Relaxed structures: InBN2

In InBN2, every In atom was replaced by Al, Sc or Sb. Each began in the structure of InBN2, and the atoms and the lattice relaxed within its symmetry.

SbBN2 (P3m1), unstable to distortion according to a learned potential, relaxed in PBEsol (GPAW):
{"group": "P3m1", "cell": {"a": 2.878, "c": 5.881}, "sites": [["B", "1a", 0, 0, 0.9843], ["N", "1a", 0, 0, 0.7209], ["N", "1c", "2/3", "1/3", 0.0496], ["Sb", "1c", "2/3", "1/3", 0.4952]]}

ScBN2 (P3m1), held on the lattice of InBN2, relaxed in PBEsol (GPAW):
{"group": "P3m1", "cell": {"a": 3.034, "c": 5.184}, "sites": [["B", "1a", 0, 0, 0.9784], ["N", "1a", 0, 0, 0.6869], ["N", "1c", "2/3", "1/3", 0.081], ["Sc", "1c", "2/3", "1/3", 0.5037]]}
